Crystal record: Ga2AlB3P6 (P3m1)

This crystal was derived from Ga2AlB3N6 (P3m1; itself made from BN by substitution) by replacing N by P.

We optimised the atoms and lattice with plane-wave PBE+D3(BJ) in VASP, keeping the symmetry.

Computing times, on virtual CPUs of a shared server
Method | k-points | One run
PBE+D3(BJ) (VASP) | 11×11×1 | 2.2 min on 1 CPU
One run is the wall time to compute the 12-atom cell from scratch, at fixed geometry with those k-points, plus any analysis of its bands, orbitals and charges, which differs between methods.

An atom moved by 1.0 Å as the cell relaxed, so its bonds may not be those that it was built with. A machine-learned potential finds that this structure, once disturbed, distorts and gains at least 164 meV per atom. The density of states is a broadened average over interpolated bands, and can be 20% or more from the value at the Fermi level itself. The formation energy's elemental references include orthorhombic P.

The crystal is trigonal (P3m1). Its primitive cell in POSCAR format:
Ga2AlB3P6
1.0
3.2092 0 0
-1.6046 2.7793 0
0 0 21.8044
B P Al Ga
3 6 1 2
Direct
0 0 0.2419
0 0 0.0845
0 0 0.9211
0.6667 0.3333 0.0841
0.3333 0.6667 0.243
0.6667 0.3333 0.3894
0.3333 0.6667 0.5413
0.6667 0.3333 0.6942
0.3333 0.6667 0.9272
0 0 0.4634
0 0 0.6192
0 0 0.7908

Formation energy (eV/atom): PBE+D3(BJ) gives 0.096
Volume per atom (Å³): PBE+D3(BJ) gives 16.21
Density of states within 0.4 eV of E_F (states/eV per atom): PBE+D3(BJ) gives 0.27

It has no band gap in PBE+D3(BJ), and the states at the Fermi level are mainly P p.

In PBE+D3(BJ) it is unstable against its elements.